Relaxed structures: Hf3TaS6Se2

In Hf3TaS6Se2, a fraction x of the Se atoms was replaced by Te. Every composition used one cell of 12 atoms with 2 of these sites, and the atoms and the lattice relaxed.

Hf3TaS6Se2 (C2/m), relaxed in r2SCAN+D3(BJ) (our DFT code):
{"group": "C2/m", "cell": {"a": 11.965, "b": 7.159, "c": 6.213, "beta": 90.01}, "sites": [["Hf", "2a", 0, 0, 0], ["Hf", "4h", 0, 0.2467, 0.5], ["S", "4i", 0.1228, 0, 0.6679], ["S", "8j", 0.1203, 0.2571, 0.1633], ["Se", "4i", 0.1358, 0.5, 0.6738], ["Ta", "2b", 0, 0.5, 0]]}

Hf3TaS6Se2 (C2/m), relaxed in rVV10 (our DFT code):
{"group": "C2/m", "cell": {"a": 11.95, "b": 7.243, "c": 6.285, "beta": 90.03}, "sites": [["Hf", "2a", 0, 0, 0], ["Hf", "4h", 0, 0.2467, 0.5], ["S", "4i", 0.1244, 0, 0.6681], ["S", "8j", 0.1221, 0.2569, 0.1634], ["Se", "4i", 0.1387, 0.5, 0.6734], ["Ta", "2b", 0, 0.5, 0]]}

Hf3TaS6Se2 (C2/m), relaxed in HSE06+D3(BJ) (our DFT code):
{"group": "C2/m", "cell": {"a": 11.536, "b": 7.069, "c": 6.135, "beta": 90.01}, "sites": [["Hf", "2a", 0, 0, 0], ["Hf", "4h", 0, 0.2469, 0.5], ["S", "4i", 0.1285, 0, 0.6681], ["S", "8j", 0.1259, 0.2575, 0.1629], ["Se", "4i", 0.1414, 0.5, 0.6746], ["Ta", "2b", 0, 0.5, 0]]}

Hf3TaS6Se2 (C2/m), relaxed in optB88-vdW (CP2K):
{"group": "C2/m", "cell": {"a": 11.969, "b": 7.18, "c": 6.231, "beta": 90.01}, "sites": [["Hf", "2a", 0, 0, 0], ["Hf", "4h", 0, 0.2462, 0.5], ["S", "4i", 0.1238, 0, 0.6682], ["S", "8j", 0.1214, 0.2566, 0.1634], ["Se", "4i", 0.1376, 0.5, 0.6731], ["Ta", "2b", 0, 0.5, 0]]}

Hf3TaS6TeSe (Cm), relaxed in rVV10 (our DFT code):
{"group": "Cm", "cell": {"a": 12.291, "b": 7.286, "c": 6.327, "beta": 90.34}, "sites": [["Hf", "2a", 0.4993, 0.5, 0.0009], ["Hf", "4b", 0.0037, 0.2445, 0.5028], ["S", "2a", 0.1232, 0, 0.6733], ["S", "2a", 0.3818, 0.5, 0.3318], ["S", "4b", 0.1183, 0.2582, 0.1635], ["S", "4b", 0.3832, 0.2448, 0.8332], ["Se", "2a", 0.137, 0.5, 0.6722], ["Ta", "2a", 0.0016, 0.5, 0.9982], ["Te", "2a", 0.3465, 0, 0.3248]]}

Hf3TaS6TeSe (Cm), relaxed in HSE06+D3(BJ) (our DFT code):
{"group": "Cm", "cell": {"a": 11.816, "b": 7.109, "c": 6.171, "beta": 90.24}, "sites": [["Hf", "2a", 0.4992, 0.5, 0.0011], ["Hf", "4b", 0.0038, 0.2449, 0.5025], ["S", "2a", 0.1277, 0, 0.6738], ["S", "2a", 0.3771, 0.5, 0.3327], ["S", "4b", 0.1227, 0.2586, 0.1621], ["S", "4b", 0.3788, 0.2441, 0.834], ["Se", "2a", 0.1405, 0.5, 0.6733], ["Ta", "2a", 0.0013, 0.5, 0.9974], ["Te", "2a", 0.3437, 0, 0.3246]]}

Hf3TaS6TeSe (Cm), relaxed in optB88-vdW (CP2K):
{"group": "Cm", "cell": {"a": 12.331, "b": 7.225, "c": 6.276, "beta": 90.31}, "sites": [["Hf", "2a", 0, 0, 0.0008], ["Hf", "4b", 0.0035, 0.2445, 0.5027], ["S", "2a", 0.1222, 0, 0.673], ["S", "2a", 0.3829, 0.5, 0.3316], ["S", "4b", 0.1175, 0.2582, 0.1636], ["S", "4b", 0.3842, 0.2455, 0.8335], ["Se", "2a", 0.1356, 0.5, 0.672], ["Ta", "2a", 0.0013, 0.5, 0.9975], ["Te", "2a", 0.3476, 0, 0.3255]]}

Hf3TaS6Te2 (C2/m), relaxed in rVV10 (our DFT code):
{"group": "C2/m", "cell": {"a": 12.545, "b": 7.324, "c": 6.369, "beta": 90.33}, "sites": [["Hf", "2a", 0, 0, 0], ["Hf", "4h", 0, 0.2424, 0.5], ["S", "4i", 0.1177, 0, 0.6718], ["S", "8j", 0.1139, 0.2565, 0.1654], ["Ta", "2b", 0, 0.5, 0], ["Te", "4i", 0.1532, 0.5, 0.6727]]}

Hf3TaS6Te2 (C2/m), relaxed in HSE06+D3(BJ) (our DFT code):
{"group": "C2/m", "cell": {"a": 12.038, "b": 7.144, "c": 6.206, "beta": 90.23}, "sites": [["Hf", "2a", 0, 0, 0], ["Hf", "4h", 0, 0.2429, 0.5], ["S", "4i", 0.1225, 0, 0.6716], ["S", "8j", 0.1187, 0.2569, 0.1641], ["Ta", "2b", 0, 0.5, 0], ["Te", "4i", 0.1564, 0.5, 0.6732]]}

Hf3TaS6Te2 (C2/m), relaxed in optB88-vdW (CP2K):
{"group": "C2/m", "cell": {"a": 12.598, "b": 7.267, "c": 6.319, "beta": 90.3}, "sites": [["Hf", "2a", 0, 0, 0], ["Hf", "4h", 0, 0.243, 0.5], ["S", "4i", 0.1165, 0, 0.6715], ["S", "8j", 0.1129, 0.2561, 0.1652], ["Ta", "2b", 0, 0.5, 0], ["Te", "4i", 0.1518, 0.5, 0.6723]]}
